Relaxed structures from a DFT study of As on F's site in AlF3 (R-3c)

They can include metastable forms and reference structures, such as a clean host or a free molecule. Learned potentials proposed many of the starting structures, and made any amorphous part.

A periodic cell (Al16AsF47, charge -2), relaxed in r2SCAN:
64
Lattice="-4.884 -8.4593 0 -9.768 0 0 -4.884 -2.8198 -8.323" pbc="T T T"
Al -9.8 -2.882 -8.305
Al -14.604 -2.844 -8.28
F -13.609 -4.123 -7.536
F -9.314 -9.771 -7.404
F -14.275 -9.904 -7.259
F -16.076 -8.105 -7.319
F -11.138 -8.095 -7.324
F -13.609 -7.45 -7.303
F -8.759 -7.332 -7.345
F -11.747 -5.66 -7.256
F -6.905 -5.638 -7.329
F -8.721 -3.886 -7.257
F -6.274 -3.191 -7.255
F -11.205 -3.202 -7.245
Al -14.671 -8.479 -6.241
Al -9.695 -8.438 -6.237
Al -12.299 -4.298 -6.169
Al -7.3 -4.261 -6.231
F -13.155 -5.753 -5.251
F -15.691 -9.52 -5.211
F -10.863 -9.361 -5.248
F -13.256 -8.84 -5.186
F -8.257 -8.409 -5.164
F -15.125 -7.125 -5.186
F -10.224 -6.999 -5.235
F -8.354 -5.303 -5.205
F -5.963 -4.778 -5.201
F -10.761 -4.588 -5.191
F -7.681 -2.839 -5.189
As -3.873 -2.881 -4.95
Al -12.177 -9.861 -4.169
Al -9.781 -5.642 -4.16
Al -7.39 -9.765 -4.106
Al -14.589 -5.703 -4.149
F -6.349 -6.036 -3.151
F -11.743 -8.473 -3.109
F -6.789 -8.394 -3.094
F -13.655 -6.889 -3.108
F -8.777 -6.697 -3.083
F -11.208 -5.998 -3.106
F -9.351 -4.225 -3.122
F -11.13 -2.38 -3.083
F -6.292 -2.443 -3.121
F -8.701 -1.757 -3.111
F -4.528 -4.611 -2.765
F -3.831 -1.241 -2.735
Al -4.709 -2.809 -2.322
Al -12.206 -7.085 -2.077
Al -7.309 -7.045 -2.051
Al -9.759 -2.792 -2.081
F -7.703 -5.604 -1.056
F -10.754 -3.902 -1.056
F -5.892 -3.784 -1.065
F -3.383 -3.155 -1.117
F -10.217 -1.377 -1.072
F -13.193 -8.147 -1.033
F -10.778 -7.413 -1.03
F -5.886 -7.398 -0.995
F -12.598 -5.672 -1.038
F -8.35 -3.171 -1.04
F -5.313 -1.464 -0.97
F -8.327 -8.033 -0.944
Al -12.206 -4.226 -0.046
Al -7.26 -4.194 -0.018

A periodic cell (Al16AsF47), relaxed in r2SCAN:
64
Lattice="-4.884 -8.4593 0 -9.768 0 0 -4.884 -2.8198 -8.323" pbc="T T T"
Al -9.768 -2.822 -8.296
F -13.566 -4.133 -7.627
F -11.12 -8.164 -7.377
F -14.216 -9.881 -7.262
F -16.056 -8.125 -7.308
F -13.599 -7.415 -7.265
F -8.741 -7.399 -7.32
F -11.665 -5.725 -7.329
F -6.896 -5.652 -7.304
F -8.72 -3.877 -7.286
F -11.198 -3.174 -7.26
F -6.24 -3.225 -7.273
F -9.214 -9.963 -7.145
Al -12.223 -4.368 -6.327
Al -14.656 -8.481 -6.236
Al -9.746 -8.378 -6.229
Al -7.311 -4.253 -6.245
F -13.198 -5.588 -5.267
F -15.702 -9.532 -5.212
F -10.845 -9.356 -5.225
F -13.256 -8.812 -5.168
F -15.129 -7.131 -5.157
F -10.249 -6.969 -5.25
F -8.377 -5.292 -5.244
F -5.967 -4.744 -5.174
F -10.825 -4.565 -5.185
F -7.662 -2.822 -5.204
As -3.838 -2.818 -5.199
F -8.317 -8.51 -5.129
Al -12.194 -9.851 -4.162
Al -14.632 -5.723 -4.175
Al -9.773 -5.622 -4.17
Al -7.339 -9.732 -4.077
F -4.33 -4.141 -3.255
F -11.782 -8.453 -3.101
F -6.78 -8.377 -3.074
F -13.629 -6.702 -3.082
F -8.714 -6.682 -3.14
F -11.173 -5.98 -3.1
F -9.33 -4.221 -3.147
F -11.196 -2.467 -3.146
F -6.239 -2.421 -3.135
F -8.718 -1.768 -3.121
F -6.239 -5.938 -3.029
F -3.798 -1.51 -2.779
Al -12.182 -7.045 -2.071
Al -9.767 -2.823 -2.112
Al -7.306 -7.024 -2.045
Al -4.858 -2.756 -2.041
F -13.226 -8.086 -1.053
F -10.767 -3.891 -1.066
F -5.88 -3.926 -1.133
F -8.332 -3.19 -1.067
F -10.249 -1.384 -1.148
F -8.336 -8.094 -1.023
F -10.767 -7.397 -1.024
F -12.611 -5.642 -1.041
F -7.782 -5.641 -1.04
F -3.452 -3.195 -1.033
F -5.887 -7.358 -0.942
F -5.367 -1.441 -0.935
Al -7.305 -4.258 -0.037
Al -12.18 -4.238 -0.013
Al -9.743 -0.069 -0.042

A periodic cell (Al16AsF47, charge +2), relaxed in r2SCAN:
64
Lattice="-4.884 -8.4593 0 -9.768 0 0 -4.884 -2.8198 -8.323" pbc="T T T"
F -14.179 -9.855 -7.326
F -11.201 -8.158 -7.337
F -16.07 -8.123 -7.288
F -8.742 -7.412 -7.286
F -13.626 -7.342 -7.264
F -11.682 -5.701 -7.321
F -6.945 -5.637 -7.323
F -8.786 -3.879 -7.276
F -6.295 -3.2 -7.293
F -11.198 -3.136 -7.275
F -13.615 -3.847 -7.184
F -9.344 -9.941 -7.139
Al -14.624 -8.472 -6.292
Al -9.813 -8.351 -6.255
Al -12.031 -4.348 -6.321
Al -7.365 -4.25 -6.261
F -15.647 -9.604 -5.264
F -10.82 -9.356 -5.163
F -8.352 -8.897 -5.179
F -13.239 -8.808 -5.206
F -15.077 -7.135 -5.17
F -10.195 -6.964 -5.236
F -8.364 -5.29 -5.206
F -13.235 -5.211 -5.226
F -5.935 -4.742 -5.245
F -7.662 -2.819 -5.201
As -4.165 -2.823 -5.196
F -10.772 -4.492 -5.133
Al -14.698 -5.748 -4.151
Al -12.246 -9.847 -4.143
Al -16.91 -9.75 -4.082
Al -9.743 -5.626 -4.114
F -4.458 -4.157 -3.268
F -3.845 -1.79 -3.216
F -11.83 -8.461 -3.079
F -6.794 -8.397 -3.083
F -8.739 -6.757 -3.147
F -13.633 -6.683 -3.111
F -11.186 -5.974 -3.112
F -6.323 -5.941 -3.075
F -9.296 -4.245 -3.078
F -11.19 -2.502 -3.133
F -6.292 -2.442 -3.113
F -8.78 -1.758 -3.123
Al -12.194 -7.039 -2.062
Al -9.736 -2.841 -2.06
Al -7.345 -7.011 -2.048
Al -4.926 -2.831 -2.02
F -8.303 -8.161 -1.065
F -5.896 -3.965 -1.082
F -3.458 -3.181 -1.093
F -13.232 -8.092 -0.991
F -10.762 -7.386 -1.037
F -5.905 -7.314 -0.993
F -12.639 -5.637 -1.04
F -7.845 -5.639 -1.042
F -10.761 -3.891 -1.044
F -8.304 -3.116 -1.013
F -10.181 -1.407 -1.046
F -5.299 -1.412 -1.034
Al -4.928 -8.447 -0.059
Al -9.74 -8.437 -0.02
Al -7.344 -4.268 -0.035
Al -12.192 -4.236 -0.018

A periodic cell (Al16AsF47, charge +4), relaxed in r2SCAN:
64
Lattice="-4.884 -8.4593 0 -9.768 0 0 -4.884 -2.8198 -8.323" pbc="T T T"
F -16.139 -8.08 -7.311
F -8.829 -7.392 -7.28
F -11.721 -5.839 -7.254
F -6.972 -5.618 -7.26
F -6.274 -3.16 -7.277
F -11.305 -3.052 -7.29
F -9.23 -9.99 -7.166
F -14.237 -9.801 -7.242
F -11.295 -8.131 -7.158
F -13.582 -7.272 -7.184
F -13.553 -4.031 -7.235
F -8.793 -3.799 -7.247
Al -9.66 -8.546 -6.259
Al -14.813 -8.448 -6.27
Al -7.34 -4.195 -6.237
As -12.345 -3.572 -5.98
Al -12.196 -7.009 -5.95
F -10.866 -4.47 -5.291
F -15.744 -9.564 -5.198
F -10.725 -9.463 -5.153
F -13.051 -8.474 -5.244
F -10.514 -6.976 -5.231
F -13.079 -5.637 -5.191
F -8.436 -5.251 -5.205
F -5.858 -4.605 -5.229
F -7.7 -2.727 -5.212
F -8.285 -8.702 -5.136
F -15.121 -7.092 -5.138
Al -4.978 -5.638 -4.069
Al -9.746 -5.546 -4.057
Al -7.266 -1.422 -4.077
Al -7.26 -9.533 -3.932
F -4.358 -4.152 -3.263
F -11.278 -2.421 -3.192
F -8.818 -1.638 -3.214
F -3.848 -1.65 -3.185
F -11.798 -8.407 -3.11
F -13.7 -6.69 -3.064
F -8.764 -6.703 -3.139
F -11.226 -5.921 -3.136
F -9.361 -4.119 -3.122
F -6.291 -2.484 -3.078
F -6.692 -8.238 -3.007
F -6.393 -5.786 -3.037
Al -4.81 -2.771 -2.118
Al -9.824 -2.704 -2.116
Al -12.226 -7.009 -2.021
Al -7.335 -6.899 -2.005
F -5.8 -3.936 -1.116
F -3.415 -3.082 -1.087
F -8.325 -2.943 -1.106
F -10.258 -1.292 -1.108
F -13.235 -8.102 -0.993
F -8.266 -8.062 -1.039
F -10.762 -7.351 -1.018
F -12.65 -5.582 -1.038
F -7.913 -5.525 -1.024
F -10.757 -3.794 -1.038
F -5.282 -1.382 -1.032
F -5.911 -7.149 -0.907
Al -7.314 -4.076 -0.312
Al -9.688 -8.409 -0.056
Al -4.954 -8.392 -0.063
Al -2.464 -4.155 -0.034

A periodic cell (Al16AsF47, charge +1, atomic moments summing to 0.6 μB), relaxed in r2SCAN:
64
Lattice="-4.884 -8.4593 0 -9.768 0 0 -4.884 -2.8198 -8.323" pbc="T T T"
Al -14.647 -11.266 -8.312
F -13.579 -4.023 -7.468
F -11.148 -8.161 -7.368
F -14.203 -9.869 -7.287
F -16.065 -8.125 -7.305
F -13.609 -7.385 -7.257
F -8.741 -7.414 -7.298
F -11.663 -5.715 -7.328
F -6.928 -5.648 -7.314
F -8.758 -3.875 -7.282
F -6.268 -3.223 -7.284
F -11.206 -3.152 -7.249
F -9.265 -9.981 -7.11
Al -14.65 -8.479 -6.262
Al -12.146 -4.362 -6.33
Al -7.345 -4.253 -6.254
Al -9.782 -8.36 -6.233
F -13.226 -5.431 -5.265
F -15.708 -9.568 -5.243
F -10.857 -9.34 -5.204
F -13.27 -8.815 -5.176
F -15.116 -7.142 -5.16
F -10.233 -6.956 -5.245
F -8.391 -5.284 -5.234
F -5.974 -4.76 -5.203
F -10.831 -4.527 -5.152
F -7.663 -2.82 -5.203
As -4.065 -2.818 -5.2
F -8.345 -8.666 -5.128
Al -12.226 -9.847 -4.152
Al -14.668 -5.739 -4.17
Al -7.259 -9.733 -4.07
Al -9.768 -5.619 -4.143
F -4.38 -4.117 -3.294
F -11.199 -2.486 -3.16
F -11.812 -8.453 -3.09
F -6.775 -8.381 -3.073
F -13.63 -6.684 -3.101
F -8.721 -6.71 -3.15
F -11.18 -5.977 -3.099
F -9.318 -4.229 -3.118
F -6.264 -2.421 -3.124
F -8.751 -1.765 -3.119
F -6.269 -5.936 -3.04
F -3.807 -1.611 -2.933
Al -12.194 -7.04 -2.066
Al -9.761 -2.833 -2.092
Al -7.325 -7.016 -2.044
Al -4.89 -2.773 -2.026
F -10.78 -3.892 -1.067
F -5.895 -3.936 -1.122
F -10.233 -1.399 -1.113
F -13.242 -8.085 -1.037
F -8.332 -8.125 -1.047
F -10.778 -7.389 -1.021
F -5.902 -7.34 -0.952
F -12.635 -5.639 -1.042
F -7.817 -5.638 -1.04
F -8.333 -3.152 -1.032
F -3.467 -3.191 -1.049
F -5.351 -1.42 -0.97
Al -9.777 -0.044 -0.055
Al -7.324 -4.261 -0.036
Al -12.192 -4.24 -0.017

A periodic cell (Al16AsF47, charge +3, atomic moments summing to 0.6 μB), relaxed in r2SCAN:
64
Lattice="-4.884 -8.4593 0 -9.768 0 0 -4.884 -2.8198 -8.323" pbc="T T T"
F -14.209 -9.784 -7.275
F -9.313 -9.847 -7.277
F -16.145 -8.083 -7.302
F -8.828 -7.32 -7.268
F -11.723 -5.86 -7.262
F -6.95 -5.596 -7.273
F -13.721 -3.806 -7.278
F -6.358 -3.099 -7.301
F -11.264 -2.971 -7.293
F -11.312 -8.135 -7.166
F -13.593 -7.285 -7.196
F -8.806 -3.816 -7.233
Al -14.797 -8.453 -6.279
Al -9.664 -8.495 -6.257
Al -7.329 -4.184 -6.235
Al -12.194 -7 -5.954
As -12.33 -3.538 -5.953
F -13.046 -8.498 -5.261
F -10.508 -6.97 -5.251
F -15.643 -9.564 -5.183
F -10.717 -9.453 -5.154
F -8.268 -8.717 -5.186
F -8.359 -5.263 -5.172
F -5.831 -4.602 -5.243
F -7.701 -2.726 -5.196
F -15.162 -7.115 -5.148
F -13.112 -5.817 -5.078
F -10.663 -4.346 -5.09
Al -4.97 -5.679 -4.082
Al -7.263 -1.41 -4.083
Al -7.261 -9.668 -4.041
Al -9.731 -5.472 -4.042
F -8.8 -6.707 -3.152
F -4.379 -4.189 -3.245
F -11.243 -2.46 -3.17
F -3.853 -1.701 -3.217
F -8.795 -1.639 -3.192
F -11.797 -8.39 -3.13
F -6.8 -8.329 -3.066
F -11.219 -5.912 -3.117
F -6.417 -5.843 -3.087
F -6.293 -2.478 -3.081
F -13.752 -6.713 -2.99
F -9.257 -4.139 -3
Al -7.362 -6.964 -2.055
Al -4.809 -2.785 -2.127
Al -9.804 -2.693 -2.085
Al -12.233 -6.999 -2.02
F -5.8 -3.947 -1.122
F -3.409 -3.085 -1.095
F -8.314 -2.927 -1.054
F -10.276 -1.285 -1.114
F -13.233 -8.092 -1.01
F -8.305 -8.082 -1.045
F -10.762 -7.354 -1.038
F -5.935 -7.206 -0.986
F -12.643 -5.569 -1.024
F -7.886 -5.551 -1.048
F -10.745 -3.792 -1.009
F -5.284 -1.402 -1.035
Al -7.312 -4.106 -0.308
Al -9.721 -8.422 -0.036
Al -4.958 -8.382 -0.049
Al -2.46 -4.144 -0.023

A periodic cell (Al16AsF47, charge +1, atomic moments summing to 0.6 μB), relaxed in r2SCAN:
64
Lattice="-4.884 -8.4593 0 -9.768 0 0 -4.884 -2.8198 -8.323" pbc="T T T"
Al -9.778 -2.817 -8.293
F -13.585 -4.17 -7.6
F -11.115 -8.211 -7.374
F -11.595 -5.782 -7.377
F -16.05 -8.117 -7.317
F -13.583 -7.42 -7.264
F -8.739 -7.436 -7.307
F -6.911 -5.655 -7.298
F -8.732 -3.875 -7.289
F -6.221 -3.224 -7.254
F -14.251 -9.895 -7.24
F -11.237 -3.205 -7.245
F -9.157 -10.053 -7.03
Al -12.212 -4.492 -6.411
Al -14.661 -8.474 -6.243
Al -9.756 -8.375 -6.21
Al -7.326 -4.253 -6.25
F -13.214 -5.595 -5.323
F -15.757 -9.51 -5.203
F -10.783 -9.44 -5.204
F -13.257 -8.818 -5.177
F -15.151 -7.121 -5.167
F -10.271 -6.98 -5.241
F -8.382 -5.291 -5.242
F -5.902 -4.663 -5.201
F -10.882 -4.582 -5.19
F -7.664 -2.824 -5.204
As -3.691 -2.81 -5.195
F -8.333 -8.503 -5.071
Al -12.207 -9.854 -4.16
Al -14.643 -5.728 -4.193
Al -9.78 -5.627 -4.165
Al -7.326 -9.608 -3.991
F -4.274 -4.054 -3.374
F -9.365 -4.208 -3.168
F -11.233 -2.435 -3.16
F -6.215 -2.426 -3.157
F -11.799 -8.452 -3.11
F -13.628 -6.668 -3.095
F -8.698 -6.676 -3.142
F -11.169 -5.988 -3.09
F -8.729 -1.773 -3.121
F -6.71 -8.319 -3.023
F -6.236 -5.888 -3.032
F -3.81 -1.473 -2.801
Al -12.191 -7.045 -2.069
Al -9.775 -2.827 -2.114
Al -7.299 -6.987 -2.021
Al -4.865 -2.737 -2.028
F -5.868 -3.953 -1.167
F -10.787 -3.882 -1.081
F -8.332 -3.2 -1.068
F -10.262 -1.389 -1.15
F -13.242 -8.091 -1.047
F -8.337 -8.081 -1.018
F -10.789 -7.406 -1.009
F -12.626 -5.643 -1.041
F -7.814 -5.639 -1.04
F -3.464 -3.193 -1.043
F -5.881 -7.328 -0.903
F -5.378 -1.436 -0.935
Al -7.296 -4.291 -0.059
Al -9.753 -0.087 -0.056
Al -12.188 -4.241 -0.017

A periodic cell (Al16AsF47, charge -2), relaxed in r2SCAN:
64
Lattice="-4.884 -8.4593 0 -9.768 0 0 -4.884 -2.8198 -8.323" pbc="T T T"
Al -14.429 -2.843 -8.002
F -13.606 -4.469 -7.651
F -9.418 -9.474 -7.606
F -14.222 -9.876 -7.287
F -16.086 -8.109 -7.3
F -13.66 -7.391 -7.317
F -8.771 -7.194 -7.293
F -11.628 -5.738 -7.321
F -6.85 -5.637 -7.292
F -8.693 -3.896 -7.294
F -11.115 -3.27 -7.326
F -6.291 -3.213 -7.29
F -11.252 -8.068 -7.246
Al -9.731 -8.359 -6.26
Al -12.244 -4.387 -6.309
Al -14.657 -8.462 -6.247
Al -7.288 -4.249 -6.234
As -3.854 -2.767 -5.49
F -15.644 -9.51 -5.212
F -10.838 -9.329 -5.207
F -13.23 -8.799 -5.203
F -8.295 -8.372 -5.165
F -15.099 -7.105 -5.173
F -10.248 -6.97 -5.204
F -13.117 -5.709 -5.223
F -8.372 -5.268 -5.218
F -10.797 -4.584 -5.184
F -7.673 -2.807 -5.217
F -5.978 -4.747 -5.15
Al -12.179 -9.845 -4.173
Al -7.411 -9.791 -4.232
Al -14.573 -5.674 -4.161
Al -9.78 -5.623 -4.145
F -11.213 -2.446 -3.162
F -8.725 -1.759 -3.16
F -11.79 -8.476 -3.065
F -6.858 -8.434 -3.147
F -8.72 -6.652 -3.092
F -11.195 -6.008 -3.082
F -6.251 -6.005 -3.079
F -9.386 -4.198 -3.143
F -6.267 -2.458 -3.15
F -13.642 -6.779 -3.043
F -4.419 -4.33 -3.007
F -3.843 -1.54 -2.882
Al -9.799 -2.758 -2.101
Al -4.834 -2.806 -2.116
Al -12.208 -7.068 -2.021
Al -7.241 -7.092 -2.05
F -8.307 -3.25 -1.158
F -10.773 -3.876 -1.056
F -5.874 -3.903 -1.087
F -3.417 -3.14 -1.05
F -10.185 -1.372 -1.111
F -8.333 -8.123 -1.036
F -5.877 -7.481 -1.015
F -10.743 -7.391 -1.029
F -7.709 -5.685 -1.019
F -12.6 -5.619 -1.029
F -5.326 -1.451 -1.009
F -13.135 -8.137 -0.926
Al -7.313 -4.244 -0.042
Al -2.432 -4.199 -0.005
Al -4.861 -0.036 -0.001

A periodic cell (Al16AsF47, charge -2), relaxed in r2SCAN:
64
Lattice="-4.884 -8.4593 0 -9.768 0 0 -4.884 -2.8198 -8.323" pbc="T T T"
Al -9.779 -2.846 -8.322
Al -14.571 -2.856 -8.248
F -13.613 -4.268 -7.66
F -9.379 -9.637 -7.585
F -14.245 -9.88 -7.276
F -16.08 -8.112 -7.312
F -11.179 -8.087 -7.297
F -13.638 -7.423 -7.306
F -8.758 -7.296 -7.315
F -11.706 -5.692 -7.301
F -6.88 -5.637 -7.314
F -8.714 -3.883 -7.296
F -11.167 -3.218 -7.306
F -6.289 -3.198 -7.288
Al -12.284 -4.312 -6.276
Al -14.671 -8.465 -6.238
Al -9.683 -8.46 -6.242
Al -7.306 -4.249 -6.245
F -13.154 -5.692 -5.251
As -3.869 -2.777 -5.275
F -15.653 -9.512 -5.2
F -10.879 -9.334 -5.228
F -13.257 -8.808 -5.183
F -15.116 -7.097 -5.189
F -10.233 -6.998 -5.235
F -8.374 -5.279 -5.229
F -5.991 -4.748 -5.179
F -10.795 -4.582 -5.208
F -7.691 -2.816 -5.213
F -8.253 -8.356 -5.141
Al -12.192 -9.851 -4.174
Al -7.392 -9.779 -4.163
Al -14.59 -5.657 -4.171
Al -9.794 -5.636 -4.184
F -11.774 -8.468 -3.097
F -6.826 -8.413 -3.115
F -13.655 -6.796 -3.09
F -8.755 -6.666 -3.102
F -11.209 -5.997 -3.116
F -6.295 -6.004 -3.111
F -9.373 -4.221 -3.147
F -11.185 -2.437 -3.123
F -6.282 -2.446 -3.139
F -8.722 -1.766 -3.136
F -4.474 -4.408 -2.911
F -3.837 -1.429 -2.782
Al -12.213 -7.063 -2.072
Al -7.294 -7.058 -2.074
Al -9.788 -2.797 -2.102
Al -4.819 -2.787 -2.148
F -10.776 -3.895 -1.06
F -5.901 -3.847 -1.077
F -8.343 -3.225 -1.103
F -3.423 -3.149 -1.051
F -10.232 -1.381 -1.12
F -13.182 -8.15 -1.041
F -8.352 -8.076 -1.019
F -5.903 -7.456 -1.034
F -10.771 -7.391 -1.042
F -12.607 -5.64 -1.049
F -7.712 -5.649 -1.039
F -5.352 -1.444 -0.982
Al -12.21 -4.221 -0.019
Al -7.293 -4.229 -0.018

A periodic cell (Al38AsF113, charge -2), relaxed in r2SCAN:
152
Lattice="0 0 -12.4844 7.326 9.8692 4.1615 12.21 -1.4099 -4.1615" pbc="T T T"
F 12.648 0.091 -15.742
Al 12.29 1.41 -14.541
F 11.762 2.902 -13.575
F 6.267 0.342 -13.51
F 11.101 0.534 -13.537
F 8.692 1.051 -13.48
F 13.738 1.495 -13.48
Al 9.781 0.013 -12.474
Al 12.223 4.237 -12.499
Al 4.828 -0.017 -12.45
F 12.633 5.656 -11.451
F 10.787 -1.008 -11.425
F 3.424 -0.385 -11.433
F 8.331 -0.357 -11.449
F 5.277 1.404 -11.432
F 10.153 1.431 -11.428
F 8.327 3.169 -11.423
F 13.241 3.203 -11.43
F 5.892 3.877 -11.438
F 10.787 3.9 -11.443
F 15.676 3.981 -11.422
F 15.685 7.408 -11.443
F 18.138 8.094 -11.445
F 13.302 0.228 -11.047
Al 4.862 2.818 -10.39
Al 9.777 2.831 -10.399
Al 14.68 2.874 -10.382
Al 17.126 7.04 -10.397
Al 12.193 7.056 -10.411
F 6.895 0.012 -9.367
F 8.759 1.759 -9.359
F 6.319 2.484 -9.362
F 11.204 2.493 -9.367
F 9.345 4.233 -9.367
F 4.464 4.264 -9.383
F 14.22 4.283 -9.372
F 6.318 5.996 -9.383
F 11.187 5.967 -9.393
F 16.034 6.013 -9.379
F 8.751 6.694 -9.403
F 11.768 8.458 -9.372
F 16.73 8.461 -9.363
F 11.78 -0.017 -9.317
F 3.878 1.807 -9.337
F 13.692 1.864 -9.276
F 13.612 6.734 -9.346
As 1.053 -0.045 -9.067
Al 12.213 1.379 -8.356
Al 7.333 1.41 -8.325
Al 9.758 5.649 -8.327
Al 4.889 5.652 -8.335
Al 14.637 5.658 -8.314
Al 7.363 9.848 -8.317
Al 2.395 1.58 -8.24
F 8.36 8.581 -7.566
F 8.353 0.343 -7.29
F 13.234 0.353 -7.283
F 5.944 1.073 -7.253
F 10.783 1.087 -7.264
F 7.764 2.815 -7.289
F 12.605 2.812 -7.281
F 3.044 2.982 -7.272
F 5.892 4.555 -7.307
F 10.768 4.559 -7.294
F 15.627 4.559 -7.277
F 8.321 5.269 -7.307
F 13.196 5.309 -7.29
F 10.227 7.016 -7.304
F 15.061 7.049 -7.27
F 5.311 7.064 -7.322
F 13.214 8.796 -7.279
F 3.514 0.505 -7.196
Al 0.214 0.025 -6.558
Al 12.199 4.217 -6.254
Al 4.886 0.018 -6.238
Al 9.788 0.001 -6.242
Al 7.324 4.205 -6.243
Al 9.651 8.379 -6.189
Al 14.642 8.465 -6.236
F 8.788 6.94 -5.28
F 11.197 -0.359 -5.202
F 6.322 -0.345 -5.199
F 9.345 1.398 -5.189
F 14.247 1.414 -5.217
F 6.317 3.103 -5.215
F 11.194 3.155 -5.212
F 8.758 3.851 -5.197
F 13.655 3.891 -5.239
F 3.906 3.95 -5.155
F 6.836 5.519 -5.174
F 11.805 5.608 -5.189
F 16.692 5.662 -5.244
F 13.64 7.391 -5.196
F 18.533 7.496 -5.207
F 6.245 7.914 -5.196
F 11.205 8.052 -5.243
F 16.061 8.138 -5.2
F 4.486 1.401 -5.143
Al 4.89 2.821 -4.151
Al 14.641 2.824 -4.173
Al 7.372 6.958 -4.158
Al 12.185 7.053 -4.172
Al 17.154 7.089 -4.22
Al 9.786 2.8 -4.144
F 2.865 0.004 -3.154
F 13.199 2.53 -3.176
F 5.843 6.574 -3.195
F 15.692 6.706 -3.159
F 7.733 -0.005 -3.1
F 5.898 1.743 -3.105
F 10.815 1.758 -3.137
F 3.458 2.476 -3.116
F 8.349 2.457 -3.094
F 5.302 4.175 -3.067
F 10.227 4.2 -3.104
F 15.067 4.244 -3.142
F 8.322 5.79 -3.112
F 13.226 6.01 -3.123
F 10.767 6.683 -3.125
F 12.604 8.476 -3.137
F 17.501 8.459 -3.103
F 7.624 8.066 -2.791
Al 2.439 1.405 -2.094
Al 7.305 1.401 -2.056
Al 4.876 5.631 -2.084
Al 9.767 5.609 -2.08
Al 14.673 5.661 -2.11
F 1.429 0.333 -1.091
F 16.096 5.313 -1.068
F 14.256 7.066 -1.056
F 8.818 9.529 -1.129
F 3.854 1.059 -1.036
F 6.892 2.821 -1.028
F 8.781 4.538 -1.003
F 3.873 4.582 -1.031
F 13.657 4.611 -1.047
F 6.312 5.291 -1.03
F 11.209 5.33 -1.032
F 9.362 7.018 -1.04
F 11.232 8.779 -1.044
F 16.082 8.816 -1.033
Al 9.761 8.469 -0.051
Al 7.322 4.23 0.008
Al 14.662 8.463 0.003
F 3.451 3.178 1.028
F 7.743 5.643 1.032
F 5.904 7.376 0.987
F 10.776 7.408 1.025
F 8.345 8.124 1.004
F 13.228 8.113 1.037
Al 7.32 7.074 2.052
F 6.852 8.493 3.028
